Relaxed structures: Ti3Sn

In Ti3Sn, one Sn atom in 6 was replaced by Al, Pb or Bi. All runs used one cell of 24 atoms, in which the atoms and the lattice relaxed.

Ti3Sn (P63/mmc), relaxed in r2SCAN+SOC:
{"group": "P6_3/mmc", "cell": {"a": 5.887, "c": 4.75}, "sites": [["Sn", "2c", "1/3", "2/3", 0.25], ["Ti", "6h", 0.1648, 0.3297, 0.75]]}

Al substituting for Sn in Ti3Sn (P63/mmc), 1 in 6, relaxed in r2SCAN:
{"group": "R32", "cell": {"a": 10.162, "c": 14.199}, "sites": [["Al", "3a", 0, 0, 0], ["Sn", "6c", 0, 0, 0.3333], ["Sn", "9e", 0, 0.3325, 0.5], ["Ti", "9d", 0, 0.5029, 0], ["Ti", "9e", 0, 0.8297, 0.5], ["Ti", "18f", 0.0003, 0.8347, 0.8364], ["Ti", "18f", 0.0061, 0.5039, 0.6661]]}

Al substituting for Sn in Ti3Sn (P63/mmc), 1 in 6, relaxed in PBEsol:
{"group": "R32", "cell": {"a": 10.074, "c": 14.071}, "sites": [["Al", "3b", 0, 0, 0.5], ["Sn", "6c", 0, 0, 0.1667], ["Sn", "9d", 0, 0.3325, 0], ["Ti", "9d", 0, 0.8292, 0], ["Ti", "9e", 0, 0.5039, 0.5], ["Ti", "18f", 0.0004, 0.8341, 0.3362], ["Ti", "18f", 0.0058, 0.5042, 0.1662]]}

Al substituting for Sn in Ti3Sn (P63/mmc), 1 in 6, relaxed in r2SCAN+SOC:
{"group": "R32", "cell": {"a": 10.16, "c": 14.195}, "sites": [["Al", "3b", 0, 0, 0.5], ["Sn", "6c", 0, 0, 0.1667], ["Sn", "9d", 0, 0.3326, 0], ["Ti", "9d", 0, 0.8299, 0], ["Ti", "9e", 0, 0.5025, 0.5], ["Ti", "18f", 0.0002, 0.8348, 0.3363], ["Ti", "18f", 0.0059, 0.5036, 0.1662]]}

Pb substituting for Sn in Ti3Sn (P63/mmc), 1 in 6, relaxed in r2SCAN:
{"group": "R32", "cell": {"a": 10.216, "c": 14.277}, "sites": [["Pb", "3a", 0, 0, 0], ["Sn", "6c", 0, 0, 0.3335], ["Sn", "9e", 0, 0.334, 0.5], ["Ti", "9d", 0, 0.5015, 0], ["Ti", "9e", 0, 0.8319, 0.5], ["Ti", "18f", 0.0003, 0.83, 0.1684], ["Ti", "18f", 0.0032, 0.504, 0.333]]}

Pb substituting for Sn in Ti3Sn (P63/mmc), 1 in 6, relaxed in PBEsol:
{"group": "R32", "cell": {"a": 10.131, "c": 14.136}, "sites": [["Pb", "3a", 0, 0, 0], ["Sn", "6c", 0, 0, 0.3334], ["Sn", "9e", 0, 0.334, 0.5], ["Ti", "9d", 0, 0.5019, 0], ["Ti", "9e", 0, 0.8315, 0.5], ["Ti", "18f", 0.0003, 0.8293, 0.1683], ["Ti", "18f", 0.003, 0.5046, 0.333]]}

Pb substituting for Sn in Ti3Sn (P63/mmc), 1 in 6, relaxed in r2SCAN+SOC:
{"group": "R32", "cell": {"a": 10.211, "c": 14.276}, "sites": [["Pb", "3b", 0, 0, 0.5], ["Sn", "6c", 0, 0, 0.1665], ["Sn", "9d", 0, 0.3339, 0], ["Ti", "9d", 0, 0.832, 0], ["Ti", "9e", 0, 0.5015, 0.5], ["Ti", "18f", 0.0003, 0.8303, 0.6683], ["Ti", "18f", 0.0028, 0.5036, 0.833]]}

Bi substituting for Sn in Ti3Sn (P63/mmc), 1 in 6, relaxed in r2SCAN:
{"group": "R32", "cell": {"a": 10.22, "c": 14.28}, "sites": [["Bi", "3a", 0, 0, 0], ["Sn", "6c", 0, 0, 0.3341], ["Sn", "9e", 0, 0.3343, 0.5], ["Ti", "9d", 0, 0.5005, 0], ["Ti", "9e", 0, 0.8312, 0.5], ["Ti", "18f", 0.0002, 0.8296, 0.1692], ["Ti", "18f", 0.0045, 0.5059, 0.3328]]}

Bi substituting for Sn in Ti3Sn (P63/mmc), 1 in 6, relaxed in PBEsol:
{"group": "R32", "cell": {"a": 10.137, "c": 14.132}, "sites": [["Bi", "3a", 0, 0, 0], ["Sn", "6c", 0, 0, 0.334], ["Sn", "9e", 0, 0.3343, 0.5], ["Ti", "9d", 0, 0.5012, 0], ["Ti", "9e", 0, 0.8307, 0.5], ["Ti", "18f", 0.0004, 0.8291, 0.169], ["Ti", "18f", 0.0042, 0.5063, 0.3329]]}

Bi substituting for Sn in Ti3Sn (P63/mmc), 1 in 6, relaxed in r2SCAN+SOC:
{"group": "R32", "cell": {"a": 10.215, "c": 14.283}, "sites": [["Bi", "3b", 0, 0, 0.5], ["Sn", "6c", 0, 0, 0.1661], ["Sn", "9d", 0, 0.3342, 0], ["Ti", "9d", 0, 0.8316, 0], ["Ti", "9e", 0, 0.5006, 0.5], ["Ti", "18f", 0.0002, 0.8297, 0.6691], ["Ti", "18f", 0.0042, 0.5055, 0.8329]]}
